Relaxed structures: LaInAl

One point defect at a time was put into LaInAl: Al vacancy; In vacancy; In-on-La antisite. The perfect cell has 24 atoms. Its lattice was held, and the atoms relaxed.

LaInAl (Pnma), relaxed in PBEsol:
{"group": "Pnma", "cell": {"a": 7.522, "b": 4.634, "c": 8.669}, "sites": [["Al", "4c", 0.204, 0.75, 0.4085], ["In", "4c", 0.1872, 0.25, 0.5843], ["La", "4c", 0.0028, 0.25, 0.1942]]}

A neutral Al vacancy in LaInAl (Pnma), 24-atom cell, relaxed in r2SCAN:
23
Lattice="-7.6411 4.6481 0 7.6411 4.6481 0 0 4.6481 -8.8441" pbc="T T T"
In -2.437 10.458 -8.163
In -2.372 5.81 -8.096
Al 2.152 5.81 -8.032
Al 2.254 10.458 -7.999
La -0.069 8.175 -7.078
La -0.069 12.742 -7.078
La 3.846 8.106 -6.166
La -3.795 8.162 -6.166
In 1.418 5.81 -5.169
Al -1.49 5.81 -5.138
In 1.804 10.458 -5.145
In -1.459 3.4 -3.707
Al 1.477 3.468 -3.663
In -1.459 8.22 -3.707
Al 1.477 8.152 -3.663
La 3.802 5.81 -2.735
La -3.763 5.81 -2.631
La 0.01 1.162 -1.742
La 0.022 5.81 -1.699
Al -2.275 3.461 -0.838
Al -2.275 8.159 -0.838
In 2.377 3.492 -0.721
In 2.377 8.128 -0.721

A neutral Al vacancy in LaInAl (Pnma), 24-atom cell, relaxed in PBEsol:
23
Lattice="-7.5219 4.634 0 7.5219 4.634 0 0 4.634 -8.6689" pbc="T T T"
In -2.37 10.427 -7.981
In -2.298 5.793 -7.927
Al 2.097 5.793 -7.867
Al 2.214 10.427 -7.857
La -0.069 8.167 -6.89
La -0.069 12.686 -6.89
La -3.745 8.141 -6.087
La 3.776 8.078 -6.087
Al -1.537 5.793 -5.064
In 1.386 5.793 -5.063
In 1.782 10.427 -5.036
In -1.447 3.386 -3.645
Al 1.501 3.462 -3.568
Al 1.501 8.123 -3.568
In -1.447 8.199 -3.645
La 3.756 5.793 -2.656
La -3.7 5.793 -2.544
La 0.007 1.159 -1.745
La 0.015 5.793 -1.703
Al -2.221 3.451 -0.818
Al -2.221 8.134 -0.818
In 2.309 3.481 -0.718
In 2.309 8.104 -0.718

A neutral In vacancy in LaInAl (Pnma), 24-atom cell, relaxed in r2SCAN:
23
Lattice="-7.6411 4.6481 0 7.6411 4.6481 0 0 4.6481 -8.8441" pbc="T T T"
In -2.421 5.81 -8.191
Al 1.844 5.81 -8.069
Al 2.273 10.458 -8.044
La -0.075 8.198 -7.105
La -0.075 12.718 -7.105
La 3.869 8.072 -6.213
La -3.772 8.197 -6.213
Al -1.608 5.81 -5.249
In 1.412 5.81 -5.207
In 1.572 10.458 -5.173
Al -1.474 10.458 -5.128
In -1.423 3.529 -3.649
Al 1.585 3.494 -3.637
In -1.423 8.092 -3.649
Al 1.585 8.126 -3.637
La -3.777 5.81 -2.655
La 3.841 5.81 -2.7
La -0.011 1.162 -1.807
La 0.063 5.81 -1.664
Al -2.255 3.568 -0.781
Al -2.255 8.052 -0.781
In -5.182 3.52 -0.687
In 2.459 3.452 -0.687

A neutral In vacancy in LaInAl (Pnma), 24-atom cell, relaxed in PBEsol:
23
Lattice="-7.5219 4.634 0 7.5219 4.634 0 0 4.634 -8.6689" pbc="T T T"
In -2.289 5.793 -8.009
Al 1.762 5.793 -7.916
Al 2.262 10.427 -7.887
La -0.065 8.186 -6.898
La -0.065 12.667 -6.898
La 3.817 8.014 -6.172
La -3.705 8.205 -6.172
Al -1.611 5.793 -5.16
In 1.417 5.793 -5.081
In 1.613 10.427 -5.072
Al -1.473 10.427 -5.032
In -1.446 3.521 -3.579
Al 1.586 3.485 -3.553
In -1.446 8.064 -3.579
Al 1.586 8.1 -3.553
La -3.714 5.793 -2.556
La 3.785 5.793 -2.593
La -0.012 1.159 -1.833
La 0.044 5.793 -1.66
In 2.36 3.441 -0.697
Al -2.204 3.57 -0.748
Al -2.204 8.015 -0.748
In 2.36 8.144 -0.697

A neutral In-on-La antisite in LaInAl (Pnma), 24-atom cell, relaxed in r2SCAN:
24
Lattice="-7.6411 4.6481 0 7.6411 4.6481 0 0 4.6481 -8.8441" pbc="T T T"
In -2.437 5.81 -8.088
In -2.386 10.458 -8.063
Al 2.244 5.81 -7.986
Al 2.248 10.458 -7.972
La -0.03 8.147 -7.147
La -0.03 12.769 -7.147
La 3.795 8.079 -6.104
La -3.847 8.189 -6.104
Al -1.693 5.81 -5.244
Al -1.46 10.458 -5.179
In 1.502 10.458 -5.151
In 1.258 5.81 -5.148
In -1.38 3.526 -3.661
In -1.38 8.094 -3.661
Al 1.577 3.492 -3.58
Al 1.577 8.128 -3.58
In 3.816 5.81 -3.185
La -3.79 5.81 -2.689
La 0 1.162 -1.717
La 0.063 5.81 -1.68
Al -2.287 3.49 -0.79
Al -2.287 8.13 -0.79
In 2.463 3.51 -0.732
In 2.463 8.11 -0.732

A neutral In-on-La antisite in LaInAl (Pnma), 24-atom cell, relaxed in PBEsol:
24
Lattice="-7.5219 4.634 0 7.5219 4.634 0 0 4.634 -8.6689" pbc="T T T"
In -2.366 5.793 -7.928
In -2.314 10.427 -7.914
Al 2.2 5.793 -7.848
Al 2.205 10.427 -7.822
La -0.026 8.11 -6.98
La -0.026 12.743 -6.98
La 3.736 8.068 -6.034
La -3.786 8.151 -6.034
Al -1.657 5.793 -5.14
Al -1.453 10.427 -5.109
In 1.49 10.427 -5.062
In 1.315 5.793 -5.043
In -1.407 3.512 -3.6
In -1.407 8.073 -3.6
Al 1.556 3.462 -3.523
Al 1.556 8.123 -3.523
In 3.804 5.793 -2.844
La -3.739 5.793 -2.598
La -0.028 1.159 -1.719
La 0.08 5.793 -1.698
Al -2.248 3.472 -0.787
Al -2.248 8.113 -0.787
In 2.383 3.499 -0.727
In 2.383 8.086 -0.727
